Relaxed structures: GeSiO4

In GeSiO4, every Ge atom was replaced by C, Ti or Sn. Each began in the structure of GeSiO4, and the atoms and the lattice relaxed within its symmetry.

SnSiO4 (P63), unstable to distortion according to a learned potential, relaxed in PBEsol (VASP):
{"group": "P6_3", "cell": {"a": 5.324, "c": 9.402}, "sites": [["O", "2b", "1/3", "2/3", 0.2647], ["O", "6c", 0.0359, 0.6474, 0.4961], ["Si", "2b", "1/3", "2/3", 0.436], ["Sn", "2b", "1/3", "2/3", 0.061]]}

TiSiO4 (P63), held on the lattice of GeSiO4, relaxed in PBEsol (VASP) (doubtful):
{"group": "P6_3", "cell": {"a": 5.086, "c": 8.901}, "sites": [["O", "2b", "1/3", "2/3", 0.2584], ["O", "6c", 0.0216, 0.6465, 0.4976], ["Si", "2b", "1/3", "2/3", 0.4388], ["Ti", "2b", "1/3", "2/3", 0.06]]}
